Relaxed structures: FeCo2Ni

In FeCo2Ni, every Co atom was replaced by Ir or Pt. Each began in the structure of FeCo2Ni, and the atoms and the lattice relaxed within its symmetry.

FeIr2Ni (P-6m2), held on the lattice of FeCo2Ni, relaxed in PBEsol (VASP):
{"group": "P-6m2", "cell": {"a": 2.452, "c": 8.085}, "sites": [["Fe", "1b", 0, 0, 0.5], ["Ir", "2h", "1/3", "2/3", 0.2541], ["Ni", "1a", 0, 0, 0]]}
